Relaxed structures: La3Sb2S

Films of La3Sb2S with (10-10) faces were cut to different thicknesses. Each has the bulk's composition, and bare surfaces. Indices refer to the conventional cell of the ordered crystal (P-3m1). On the cubic axes of the simpler crystal in which S and Sb aren't told apart, (10-10) is of the type {211}. The in-plane lattice was held at the bulk's, and all atoms relaxed.

The (10-10) surface of La3Sb2S (P-3m1), 3.8 Å film, relaxed in r2SCAN (VASP):
6
Lattice="4.4906 0 0 0 10.932 0 0 0 15.5514" pbc="T T F"
La 0 6.278 6.336
Sb 0 2.22 7.459
La 2.245 0 7.776
S 2.245 5.466 7.776
Sb 0 8.712 8.092
La 0 4.654 9.216

The (10-10) surface of La3Sb2S (P-3m1), 3.8 Å film, relaxed in PBEsol (VASP):
6
Lattice="4.4192 0 0 0 10.7718 0 0 0 15.5514" pbc="T T F"
La 0 6.061 6.295
Sb 0 2.245 7.529
La 2.21 0 7.776
S 2.21 5.386 7.776
Sb 0 8.527 8.022
La 0 4.711 9.256

The (10-10) surface of La3Sb2S (P-3m1), 7.7 Å film, relaxed in r2SCAN (VASP):
12
Lattice="4.4906 0 0 0 10.932 0 0 0 19.3786" pbc="T T F"
Sb 0 2.416 6.473
La 0 5.472 6.51
La 2.245 0.492 7.747
S 2.245 5.143 8.1
Sb 0 9.157 8.443
La 0 3.57 9.553
La 2.245 7.362 9.826
Sb 2.245 1.775 10.935
S 0 5.789 11.278
La 0 10.44 11.632
La 2.245 5.46 12.869
Sb 2.245 8.516 12.905

The (10-10) surface of La3Sb2S (P-3m1), 7.7 Å film, relaxed in PBEsol (VASP):
12
Lattice="4.4192 0 0 0 10.7718 0 0 0 19.3786" pbc="T T F"
Sb 0 2.461 6.519
La 0 5.558 6.618
La 2.21 0.516 7.803
S 2.21 5.014 8.126
Sb 0 8.994 8.388
La 0 3.547 9.554
La 2.21 7.225 9.824
Sb 2.21 1.777 10.991
S 0 5.757 11.252
La 0 10.256 11.575
La 2.21 5.214 12.76
Sb 2.21 8.311 12.859

The (10-10) surface of La3Sb2S (P-3m1), 11.5 Å film, relaxed in r2SCAN (VASP):
18
Lattice="4.4906 0 0 0 10.932 0 0 0 23.2057" pbc="T T F"
Sb 0 2.599 6.346
La 0 5.901 6.6
La 2.245 0.486 7.44
S 2.245 5.356 8.134
Sb 0 9.02 8.453
La 0 3.739 9.318
La 2.245 7.323 10.161
Sb 2.245 1.798 10.351
La 0 0 11.603
S 0 5.466 11.603
Sb 2.245 9.134 12.855
La 2.245 3.609 13.045
La 0 7.193 13.888
Sb 0 1.912 14.753
S 2.245 5.576 15.072
La 2.245 10.446 15.766
La 0 5.031 16.606
Sb 0 8.333 16.86

The (10-10) surface of La3Sb2S (P-3m1), 11.5 Å film, relaxed in PBEsol (VASP):
18
Lattice="4.4192 0 0 0 10.7718 0 0 0 23.2057" pbc="T T F"
Sb 0 2.531 6.407
La 0 6.133 6.782
La 2.21 0.435 7.525
S 2.21 5.274 8.12
Sb 0 8.893 8.575
La 0 3.721 9.306
Sb 2.21 1.781 10.347
La 2.21 7.104 10.281
La 0 0 11.603
S 0 5.386 11.603
La 2.21 3.668 12.925
Sb 2.21 8.991 12.859
La 0 7.051 13.9
Sb 0 1.879 14.631
S 2.21 5.498 15.086
La 2.21 10.336 15.68
La 0 4.638 16.424
Sb 0 8.241 16.798

The (10-10) surface of La3Sb2S (P-3m1), 15.3 Å film, relaxed in r2SCAN (VASP):
24
Lattice="4.4906 0 0 0 10.932 0 0 0 27.0329" pbc="T T F"
Sb 0 2.617 6.38
La 0 5.97 6.639
La 2.245 0.498 7.42
S 2.245 5.375 8.146
Sb 0 8.978 8.432
La 0 3.763 9.343
La 2.245 7.293 10.226
Sb 2.245 1.779 10.313
La 0 10.829 11.491
S 0 5.569 11.659
La 2.245 3.818 12.879
Sb 2.245 9.037 12.928
Sb 0 1.895 14.105
La 0 7.114 14.154
S 2.245 5.363 15.374
La 2.245 0.103 15.542
Sb 0 9.153 16.72
La 0 3.639 16.807
La 2.245 7.169 17.69
Sb 2.245 1.954 18.601
S 0 5.557 18.887
La 0 10.434 19.613
La 2.245 4.962 20.393
Sb 2.245 8.315 20.653

The (10-10) surface of La3Sb2S (P-3m1), 15.3 Å film, relaxed in PBEsol (VASP):
24
Lattice="4.4192 0 0 0 10.7718 0 0 0 27.0329" pbc="T T F"
Sb 0 2.596 6.483
La 0 5.979 6.769
La 2.21 0.447 7.533
S 2.21 5.277 8.205
Sb 0 8.844 8.525
La 0 3.73 9.421
La 2.21 7.116 10.345
Sb 2.21 1.743 10.355
La 0 10.643 11.516
S 0 5.497 11.687
La 2.21 3.793 12.87
Sb 2.21 8.913 12.971
Sb 0 1.859 14.062
La 0 6.979 14.163
S 2.21 5.275 15.345
La 2.21 0.129 15.517
La 0 3.655 16.688
Sb 0 9.029 16.678
La 2.21 7.042 17.612
Sb 2.21 1.928 18.508
S 0 5.494 18.828
La 0 10.325 19.5
La 2.21 4.793 20.264
Sb 2.21 8.176 20.55
